Relaxed structures: ScF3

A uniaxial stress strained ScF3 along [110]. Positive strain is tensile. The atoms and the rest of the lattice relaxed, so that the only stress is the imposed one.

ScF3 (Pm-3m), -1% uniaxial strain along [110], relaxed in PBEsol (VASP):
{"group": "Cmmm", "cell": {"a": 5.637, "b": 5.738, "c": 4.027}, "sites": [["F", "2d", 0, 0, 0.5], ["F", "4e", 0.25, 0.25, 0], ["Sc", "2a", 0, 0, 0]]}

ScF3 (Pm-3m), -1% uniaxial strain along [110], relaxed in LDA (GPAW):
{"group": "Cmmm", "cell": {"a": 5.55, "b": 5.65, "c": 3.965}, "sites": [["F", "2d", 0, 0, 0.5], ["F", "4e", 0.25, 0.25, 0], ["Sc", "2a", 0, 0, 0]]}

ScF3 (Pm-3m), -2% uniaxial strain along [110], relaxed in PBEsol (VASP):
{"group": "Cmmm", "cell": {"a": 5.58, "b": 5.781, "c": 4.028}, "sites": [["F", "2d", 0, 0, 0.5], ["F", "4e", 0.25, 0.25, 0], ["Sc", "2a", 0, 0, 0]]}

ScF3 (Pm-3m), -2% uniaxial strain along [110], relaxed in LDA (GPAW):
{"group": "Cmmm", "cell": {"a": 5.494, "b": 5.694, "c": 3.965}, "sites": [["F", "2d", 0, 0, 0.5], ["F", "4e", 0.25, 0.25, 0], ["Sc", "2a", 0, 0, 0]]}

ScF3 (Pm-3m), -3% uniaxial strain along [110], relaxed in PBEsol (VASP):
{"group": "Cmmm", "cell": {"a": 5.523, "b": 5.825, "c": 4.028}, "sites": [["F", "2d", 0, 0, 0.5], ["F", "4e", 0.25, 0.25, 0], ["Sc", "2a", 0, 0, 0]]}

ScF3 (Pm-3m), -3% uniaxial strain along [110], relaxed in LDA (GPAW):
{"group": "Cmmm", "cell": {"a": 5.438, "b": 5.738, "c": 3.966}, "sites": [["F", "2d", 0, 0, 0.5], ["F", "4e", 0.25, 0.25, 0], ["Sc", "2a", 0, 0, 0]]}

ScF3 (Pm-3m), -3% uniaxial strain along [110], other dimensions held, relaxed in PBEsol (VASP):
{"group": "Cmmm", "cell": {"a": 5.523, "b": 5.694, "c": 4.026}, "sites": [["F", "2d", 0, 0, 0.5], ["F", "4e", 0.25, 0.25, 0], ["Sc", "2a", 0, 0, 0]]}

ScF3 (Pm-3m), -3% uniaxial strain along [110], other dimensions held, relaxed in LDA (GPAW):
{"group": "Cmmm", "cell": {"a": 5.438, "b": 5.606, "c": 3.964}, "sites": [["F", "2d", 0, 0, 0.5], ["F", "4e", 0.25, 0.25, 0], ["Sc", "2a", 0, 0, 0]]}
